Relaxed structures: Ga7As4Sb3

Hydrostatic pressure was applied to Ga7As4Sb3. The atoms and the lattice relaxed at each pressure.

Ga7As4Sb3 (R3m), relaxed in r2SCAN:
{"group": "R3m", "cell": {"a": 4.155, "c": 71.241}, "sites": [["As", "3a", 0, 0, 0.2512], ["As", "3a", 0, 0, 0.3925], ["As", "3a", 0, 0, 0.8219], ["As", "3a", 0, 0, 0.9631], ["Ga", "3a", 0, 0, 0.1444], ["Ga", "3a", 0, 0, 0.2858], ["Ga", "3a", 0, 0, 0.4269], ["Ga", "3a", 0, 0, 0.5738], ["Ga", "3a", 0, 0, 0.7151], ["Ga", "3a", 0, 0, 0.8563], ["Ga", "3a", 0, 0, 0.9976], ["Sb", "3a", 0, 0, 0.1072], ["Sb", "3a", 0, 0, 0.5365], ["Sb", "3a", 0, 0, 0.6778]]}

Ga7As4Sb3 (R3m), relaxed in PBEsol:
{"group": "R3m", "cell": {"a": 4.145, "c": 71.056}, "sites": [["As", "3a", 0, 0, 0.2511], ["As", "3a", 0, 0, 0.3924], ["As", "3a", 0, 0, 0.8218], ["As", "3a", 0, 0, 0.9631], ["Ga", "3a", 0, 0, 0.1445], ["Ga", "3a", 0, 0, 0.2858], ["Ga", "3a", 0, 0, 0.4269], ["Ga", "3a", 0, 0, 0.5738], ["Ga", "3a", 0, 0, 0.7151], ["Ga", "3a", 0, 0, 0.8563], ["Ga", "3a", 0, 0, 0.9975], ["Sb", "3a", 0, 0, 0.1073], ["Sb", "3a", 0, 0, 0.5366], ["Sb", "3a", 0, 0, 0.6779]]}

Ga7As4Sb3 (R3m), relaxed in HSE06:
{"group": "R3m", "cell": {"a": 4.159, "c": 71.391}, "sites": [["As", "3a", 0, 0, 0.0368], ["As", "3a", 0, 0, 0.1781], ["As", "3a", 0, 0, 0.6075], ["As", "3a", 0, 0, 0.7488], ["Ga", "3a", 0, 0, 0.0024], ["Ga", "3a", 0, 0, 0.1437], ["Ga", "3a", 0, 0, 0.285], ["Ga", "3a", 0, 0, 0.4263], ["Ga", "3a", 0, 0, 0.573], ["Ga", "3a", 0, 0, 0.7142], ["Ga", "3a", 0, 0, 0.8557], ["Sb", "3a", 0, 0, 0.3221], ["Sb", "3a", 0, 0, 0.4635], ["Sb", "3a", 0, 0, 0.8928]]}

Ga7As4Sb3 (R3m), relaxed in HISS:
{"group": "R3m", "cell": {"a": 4.127, "c": 70.904}, "sites": [["As", "3a", 0, 0, 0.2512], ["As", "3a", 0, 0, 0.3925], ["As", "3a", 0, 0, 0.8219], ["As", "3a", 0, 0, 0.9632], ["Ga", "3a", 0, 0, 0.1443], ["Ga", "3a", 0, 0, 0.2858], ["Ga", "3a", 0, 0, 0.427], ["Ga", "3a", 0, 0, 0.5737], ["Ga", "3a", 0, 0, 0.715], ["Ga", "3a", 0, 0, 0.8563], ["Ga", "3a", 0, 0, 0.9976], ["Sb", "3a", 0, 0, 0.1072], ["Sb", "3a", 0, 0, 0.5365], ["Sb", "3a", 0, 0, 0.6779]]}

Ga7As4Sb3 (R3m), at 2 GPa, relaxed in r2SCAN:
{"group": "R3m", "cell": {"a": 4.112, "c": 70.547}, "sites": [["As", "3a", 0, 0, 0.2512], ["As", "3a", 0, 0, 0.3925], ["As", "3a", 0, 0, 0.8218], ["As", "3a", 0, 0, 0.9631], ["Ga", "3a", 0, 0, 0.1444], ["Ga", "3a", 0, 0, 0.2858], ["Ga", "3a", 0, 0, 0.4269], ["Ga", "3a", 0, 0, 0.5738], ["Ga", "3a", 0, 0, 0.7151], ["Ga", "3a", 0, 0, 0.8563], ["Ga", "3a", 0, 0, 0.9975], ["Sb", "3a", 0, 0, 0.1072], ["Sb", "3a", 0, 0, 0.5366], ["Sb", "3a", 0, 0, 0.6779]]}

Ga7As4Sb3 (R3m), at 2 GPa, relaxed in PBEsol:
{"group": "R3m", "cell": {"a": 4.101, "c": 70.351}, "sites": [["As", "3a", 0, 0, 0.2511], ["As", "3a", 0, 0, 0.3924], ["As", "3a", 0, 0, 0.8218], ["As", "3a", 0, 0, 0.963], ["Ga", "3a", 0, 0, 0.1445], ["Ga", "3a", 0, 0, 0.2858], ["Ga", "3a", 0, 0, 0.4268], ["Ga", "3a", 0, 0, 0.5738], ["Ga", "3a", 0, 0, 0.7151], ["Ga", "3a", 0, 0, 0.8562], ["Ga", "3a", 0, 0, 0.9975], ["Sb", "3a", 0, 0, 0.1073], ["Sb", "3a", 0, 0, 0.5367], ["Sb", "3a", 0, 0, 0.6779]]}

Ga7As4Sb3 (R3m), at 2 GPa, relaxed in HSE06:
{"group": "R3m", "cell": {"a": 4.117, "c": 70.702}, "sites": [["As", "3a", 0, 0, 0.2512], ["As", "3a", 0, 0, 0.3925], ["As", "3a", 0, 0, 0.8218], ["As", "3a", 0, 0, 0.9631], ["Ga", "3a", 0, 0, 0.1444], ["Ga", "3a", 0, 0, 0.2858], ["Ga", "3a", 0, 0, 0.4269], ["Ga", "3a", 0, 0, 0.5737], ["Ga", "3a", 0, 0, 0.715], ["Ga", "3a", 0, 0, 0.8563], ["Ga", "3a", 0, 0, 0.9976], ["Sb", "3a", 0, 0, 0.1072], ["Sb", "3a", 0, 0, 0.5366], ["Sb", "3a", 0, 0, 0.6779]]}

Ga7As4Sb3 (R3m), at 2 GPa, relaxed in HISS:
{"group": "R3m", "cell": {"a": 4.089, "c": 70.287}, "sites": [["As", "3a", 0, 0, 0.0369], ["As", "3a", 0, 0, 0.1782], ["As", "3a", 0, 0, 0.6075], ["As", "3a", 0, 0, 0.7488], ["Ga", "3a", 0, 0, 0.0024], ["Ga", "3a", 0, 0, 0.1437], ["Ga", "3a", 0, 0, 0.285], ["Ga", "3a", 0, 0, 0.4263], ["Ga", "3a", 0, 0, 0.5731], ["Ga", "3a", 0, 0, 0.7142], ["Ga", "3a", 0, 0, 0.8556], ["Sb", "3a", 0, 0, 0.3221], ["Sb", "3a", 0, 0, 0.4634], ["Sb", "3a", 0, 0, 0.8927]]}

Ga7As4Sb3 (R3m), at 4 GPa, relaxed in r2SCAN:
{"group": "R3m", "cell": {"a": 4.075, "c": 69.95}, "sites": [["As", "3a", 0, 0, 0.037], ["As", "3a", 0, 0, 0.1782], ["As", "3a", 0, 0, 0.6076], ["As", "3a", 0, 0, 0.7488], ["Ga", "3a", 0, 0, 0.0025], ["Ga", "3a", 0, 0, 0.1438], ["Ga", "3a", 0, 0, 0.2849], ["Ga", "3a", 0, 0, 0.4262], ["Ga", "3a", 0, 0, 0.5731], ["Ga", "3a", 0, 0, 0.7142], ["Ga", "3a", 0, 0, 0.8555], ["Sb", "3a", 0, 0, 0.3221], ["Sb", "3a", 0, 0, 0.4633], ["Sb", "3a", 0, 0, 0.8927]]}

Ga7As4Sb3 (R3m), at 4 GPa, relaxed in PBEsol:
{"group": "R3m", "cell": {"a": 4.063, "c": 69.743}, "sites": [["As", "3a", 0, 0, 0.037], ["As", "3a", 0, 0, 0.1783], ["As", "3a", 0, 0, 0.6076], ["As", "3a", 0, 0, 0.7489], ["Ga", "3a", 0, 0, 0.0026], ["Ga", "3a", 0, 0, 0.1438], ["Ga", "3a", 0, 0, 0.2849], ["Ga", "3a", 0, 0, 0.4261], ["Ga", "3a", 0, 0, 0.5732], ["Ga", "3a", 0, 0, 0.7142], ["Ga", "3a", 0, 0, 0.8555], ["Sb", "3a", 0, 0, 0.322], ["Sb", "3a", 0, 0, 0.4633], ["Sb", "3a", 0, 0, 0.8926]]}

Ga7As4Sb3 (R3m), at 4 GPa, relaxed in HSE06:
{"group": "R3m", "cell": {"a": 4.08, "c": 70.132}, "sites": [["As", "3a", 0, 0, 0.0369], ["As", "3a", 0, 0, 0.1782], ["As", "3a", 0, 0, 0.6076], ["As", "3a", 0, 0, 0.7489], ["Ga", "3a", 0, 0, 0.0025], ["Ga", "3a", 0, 0, 0.1438], ["Ga", "3a", 0, 0, 0.2849], ["Ga", "3a", 0, 0, 0.4262], ["Ga", "3a", 0, 0, 0.5731], ["Ga", "3a", 0, 0, 0.7142], ["Ga", "3a", 0, 0, 0.8556], ["Sb", "3a", 0, 0, 0.3221], ["Sb", "3a", 0, 0, 0.4633], ["Sb", "3a", 0, 0, 0.8927]]}

Ga7As4Sb3 (R3m), at 4 GPa, relaxed in HISS:
{"group": "R3m", "cell": {"a": 4.056, "c": 69.741}, "sites": [["As", "3a", 0, 0, 0.0369], ["As", "3a", 0, 0, 0.1782], ["As", "3a", 0, 0, 0.6076], ["As", "3a", 0, 0, 0.7488], ["Ga", "3a", 0, 0, 0.0025], ["Ga", "3a", 0, 0, 0.1438], ["Ga", "3a", 0, 0, 0.2849], ["Ga", "3a", 0, 0, 0.4262], ["Ga", "3a", 0, 0, 0.5731], ["Ga", "3a", 0, 0, 0.7142], ["Ga", "3a", 0, 0, 0.8556], ["Sb", "3a", 0, 0, 0.3221], ["Sb", "3a", 0, 0, 0.4633], ["Sb", "3a", 0, 0, 0.8927]]}

Ga7As4Sb3 (R3m), at 8 GPa, relaxed in r2SCAN:
{"group": "R3m", "cell": {"a": 4.012, "c": 68.948}, "sites": [["As", "3a", 0, 0, 0.037], ["As", "3a", 0, 0, 0.1783], ["As", "3a", 0, 0, 0.6077], ["As", "3a", 0, 0, 0.7489], ["Ga", "3a", 0, 0, 0.0026], ["Ga", "3a", 0, 0, 0.1438], ["Ga", "3a", 0, 0, 0.2849], ["Ga", "3a", 0, 0, 0.4261], ["Ga", "3a", 0, 0, 0.5732], ["Ga", "3a", 0, 0, 0.7142], ["Ga", "3a", 0, 0, 0.8555], ["Sb", "3a", 0, 0, 0.322], ["Sb", "3a", 0, 0, 0.4632], ["Sb", "3a", 0, 0, 0.8926]]}

Ga7As4Sb3 (R3m), at 8 GPa, relaxed in PBEsol:
{"group": "R3m", "cell": {"a": 3.999, "c": 68.712}, "sites": [["As", "3a", 0, 0, 0.2511], ["As", "3a", 0, 0, 0.3923], ["As", "3a", 0, 0, 0.8217], ["As", "3a", 0, 0, 0.9629], ["Ga", "3a", 0, 0, 0.1446], ["Ga", "3a", 0, 0, 0.2858], ["Ga", "3a", 0, 0, 0.4268], ["Ga", "3a", 0, 0, 0.5739], ["Ga", "3a", 0, 0, 0.7152], ["Ga", "3a", 0, 0, 0.8562], ["Ga", "3a", 0, 0, 0.9974], ["Sb", "3a", 0, 0, 0.1075], ["Sb", "3a", 0, 0, 0.5368], ["Sb", "3a", 0, 0, 0.6781]]}

Ga7As4Sb3 (R3m), at 8 GPa, relaxed in HSE06:
{"group": "R3m", "cell": {"a": 4.018, "c": 69.119}, "sites": [["As", "3a", 0, 0, 0.2511], ["As", "3a", 0, 0, 0.3923], ["As", "3a", 0, 0, 0.8217], ["As", "3a", 0, 0, 0.963], ["Ga", "3a", 0, 0, 0.1445], ["Ga", "3a", 0, 0, 0.2858], ["Ga", "3a", 0, 0, 0.4268], ["Ga", "3a", 0, 0, 0.5738], ["Ga", "3a", 0, 0, 0.7151], ["Ga", "3a", 0, 0, 0.8562], ["Ga", "3a", 0, 0, 0.9974], ["Sb", "3a", 0, 0, 0.1074], ["Sb", "3a", 0, 0, 0.5368], ["Sb", "3a", 0, 0, 0.678]]}

Ga7As4Sb3 (R3m), at 8 GPa, relaxed in HISS:
{"group": "R3m", "cell": {"a": 3.998, "c": 68.803}, "sites": [["As", "3a", 0, 0, 0.037], ["As", "3a", 0, 0, 0.1782], ["As", "3a", 0, 0, 0.6076], ["As", "3a", 0, 0, 0.7489], ["Ga", "3a", 0, 0, 0.0026], ["Ga", "3a", 0, 0, 0.1438], ["Ga", "3a", 0, 0, 0.2849], ["Ga", "3a", 0, 0, 0.4262], ["Ga", "3a", 0, 0, 0.5732], ["Ga", "3a", 0, 0, 0.7142], ["Ga", "3a", 0, 0, 0.8555], ["Sb", "3a", 0, 0, 0.322], ["Sb", "3a", 0, 0, 0.4632], ["Sb", "3a", 0, 0, 0.8926]]}
